In3SbP2As2 (Amm2)

This crystal was derived from In3GaP2As2 (Amm2; itself made from In2PAs by substitution) by replacing Ga by Sb.

Method
The geometry is from r2SCAN (our DFT code, 500 eV cutoff) under symmetry constraints. Single-point runs followed with mTASK (VASP). Values from the hybrid HSE06 (our DFT code) and PBEsol (our DFT code) follow a separate relaxation.

Computing times, on virtual CPUs of a shared AMD EPYC server
Method | k-points | One run
r2SCAN (our DFT code) | 10×6×6 | 2.6 min on 1 CPU
PBEsol (our DFT code) | 10×6×6 | 1.9 min on 1 CPU
r2SCAN+D4 (VASP) | 10×6×6 | not given
mTASK (VASP) | 10×6×6 | not given
HSE06 (our DFT code) | 10×6×6 | 77 s on 12 CPUs
One run is the wall time to compute the 8-atom cell from scratch, at fixed geometry with those k-points, plus any analysis of its bands, orbitals and charges, which differs between methods.

The formation energy's elemental references include orthorhombic P. HSE06 tends to make a metal's bands too wide and its moments too large, so a GGA is often nearer to measurement. mTASK is a more strongly nonlocal form of the meta-GGA TASK, made for the gaps of low-dimensional materials. The density of states is a broadened average over interpolated bands, and can be 20% or more from the value at the Fermi level itself.

Structure
Orthorhombic, Amm2 (No. 38), with a = 4.433 Å, b = 8.506 Å, c = 12.067 Å
P 2a (0, 0, 0.7600), 2a (0, 0, 0.2420)
Sb 2b (1/2, 0, 0.6432)
As 4e (1/2, 0.248, 0.4942)
In 4d (0, 0.243, 0.3707), 2b (1/2, 0, 0.1250)

Properties
Method | Formation energy (eV/atom) | Volume per atom (Å³) | Density of states at E_F (states/eV per atom) | Highest phonon at Γ (cm⁻¹)
r2SCAN | −0.112 | 28.44 | 0.23 | 292
HSE06 | −0.072 | 28.37 | 0.17 | 298
PBEsol | 0.012 | 27.91 | 0.28 | 291
mTASK | n/a | n/a | 0.16 | n/a

It has no band gap in r2SCAN. It has none in HSE06 either. The tight-binding model GFN1-xTB has no result, as it failed a test of convergence. The machine-learned potential PET-MAD-S 1.6 has no result, as it relaxes the crystal to another structure.

Stability
At 0 K, r2SCAN finds no imaginary vibration at the zone centre, though PBEsol finds it unstable against strain.